Crystal record: Sr2Ca2NiCo3 (Pm)

Sr2Ca2NiCo3 was derived from Ca4NiCu3 (Pmm2) by replacing Cu by Co, then making a 2 + 2 superlattice of Ca and Sr (100) planes (on the ordered crystal's own axes).

VASP relaxed the cell in PBEsol, with PBE PAW potentials (Ca_sv, Co, Ni, Sr_sv), a 450 eV cutoff, Gaussian smearing of 0.1 eV. That geometry also served for r2SCAN (VASP). A copy was also relaxed with the machine-learned potential MACE-MPA-0.

Computing times, on virtual CPUs of a shared Intel Xeon server
Method | k-points | One run
PBEsol (VASP) | 7×4×3 | 5.8 min on 16 CPUs
r2SCAN (VASP) | 7×4×3 | 34 min on 16 CPUs
MACE-MPA-0 | n/a | under 1 s on 1 CPU
One run is the wall time to compute the 16-atom cell from scratch, at fixed geometry with those k-points, plus any analysis of its bands, orbitals and charges, which differs between methods.

Bulk Sr2Ca2NiCo3 (2 + 2 superlattice) was computed with parallel spins. At its relaxed geometry under PBEsol, one antiparallel start ends about 55 meV per magnetic atom higher, and no other order was tried.

Method | Formation energy (eV/atom) | Spin moment per atom (μB) | Volume per atom (Å³) | Bulk modulus (GPa)
PBEsol | 0.202 | 0.31 | 22.88 | n/a
MACE-MPA-0 | 0.154 | n/a | 24.61 | 35
r2SCAN | n/a | 0.50 | n/a | n/a

It has no band gap in PBEsol, and the states at the Fermi level are mainly Co d.

At 0 K, MACE-MPA-0 finds no imaginary vibration in a supercell of 32 atoms. In PBEsol it is unstable against its elements.

The crystal is monoclinic (Pm). Its primitive cell in extended XYZ format, in Å:
16
Lattice="0 4.4131 0 -0.0081 0 7.9866 10.3874 0 -0.0103" pbc="T T T"
Sr 0.016 0 7.943
Sr 3.073 0 2.038
Sr 5.192 2.207 7.936
Sr 8.276 2.207 2.028
Ca 0.108 0 4.036
Ca 2.978 0 5.943
Ca 5.284 2.207 4.032
Ca 8.182 2.207 5.939
Ni 7.182 0 7.97
Ni 7.203 0 3.997
Co 6.325 0 2.002
Co 6.312 0 5.97
Co 1.969 2.207 7.972
Co 1.988 2.207 4.008
Co 1.109 2.207 2.01
Co 1.09 2.207 5.975